Relaxed structures: AgInTe2

In AgInTe2, a fraction x of the In atoms was replaced by Ga. Every composition used one cell of 8 atoms with 2 of these sites, and the atoms and the lattice relaxed.

AgInTe2 (I-42d), relaxed in PBE+D3(BJ) (GPAW):
{"group": "I-42d", "cell": {"a": 6.451, "c": 12.764}, "sites": [["Ag", "4a", 0, 0, 0], ["In", "4b", 0, 0, 0.5], ["Te", "8d", 0.2431, 0.25, 0.125]]}

Ag2InGaTe4 (I-4), relaxed in PBE+D3(BJ) (GPAW):
{"group": "I-4", "cell": {"a": 6.374, "c": 12.456}, "sites": [["Ag", "2a", 0, 0, 0], ["Ag", "2c", 0, 0.5, 0.25], ["Ga", "2b", 0, 0, 0.5], ["In", "2d", 0, 0.5, 0.75], ["Te", "8g", 0.2381, 0.7539, 0.3801]]}

AgGaTe2 (I-42d), relaxed in PBE+D3(BJ) (GPAW):
{"group": "I-42d", "cell": {"a": 6.303, "c": 12.116}, "sites": [["Ag", "4a", 0, 0, 0], ["Ga", "4b", 0, 0, 0.5], ["Te", "8d", 0.2353, 0.25, 0.625]]}
